Computed properties of Mg3Zn2Se2Te3 (Imm2)

This crystal was built from Cd3Zn2Se2Te3 (Imm2; itself made from CdTe by substitution) by replacing Cd by Mg.

The geometry is from r2SCAN (VASP, 450 eV cutoff) under symmetry constraints. Single-point runs followed with the hybrid HSE06 (VASP). Values from PBEsol (VASP) and the machine-learned potential PET-OMat-S follow a separate relaxation.

Computing times, on virtual CPUs of a shared AMD EPYC server
Method | k-points | One run
r2SCAN (VASP) | 6×6×6 | 3.9 min on 6 CPUs
PBEsol (VASP) | 6×6×6 | 4.5 min on 1 CPU
r2SCANh (VASP) | 3×3×3 | 3.1 min on 8 CPUs
HSE06 (VASP) | 3×3×3 | 3 min on 8 CPUs
PET-OMat-S | n/a | under 1 s on 1 CPU
One run is the wall time to compute the 10-atom cell from scratch, at fixed geometry with those k-points, plus any analysis of its bands, orbitals and charges, which differs between methods.

Spin-orbit coupling is left out of the properties listed below, though the crystal holds Te.

Property | Method and value
Band gap (eV) | r2SCAN gives 2.23, HSE06 gives 2.61, PBEsol gives 1.60
Formation energy (eV/atom) | r2SCAN gives −0.947, PBEsol gives −0.735, PET-OMat-S gives −0.793
Volume per atom (Å³) | r2SCAN gives 28.81, PBEsol gives 28.47, PET-OMat-S gives 29.70
Bulk modulus (GPa) | PET-OMat-S gives 41
Harmonic-mean electron mass (m_e) | r2SCAN gives 0.189, PBEsol gives 0.147

In r2SCAN the gap is direct; the valence edge is mainly Te p; the conduction edge is mainly Zn s and Se s.

At 0 K, PET-OMat-S finds no imaginary vibration in a supercell of 40 atoms.

The crystal is orthorhombic (Imm2). Its primitive cell in fractional coordinates:
a, b, c = 4.336, 4.319, 15.683 Å; α, β, γ = 97.91°, 82.05°, 90°
Zn 0.013 0.987 0.9739
Zn 0.5968 0.4032 0.8064
Se 0.6388 0.8612 0.7224
Se 0.0555 0.4445 0.889
Mg 0.1848 0.8152 0.6305
Mg 0.7961 0.2039 0.4077
Mg 0.4078 0.5922 0.1843
Te 0.2407 0.2593 0.5185
Te 0.8524 0.6476 0.2953
Te 0.464 0.036 0.072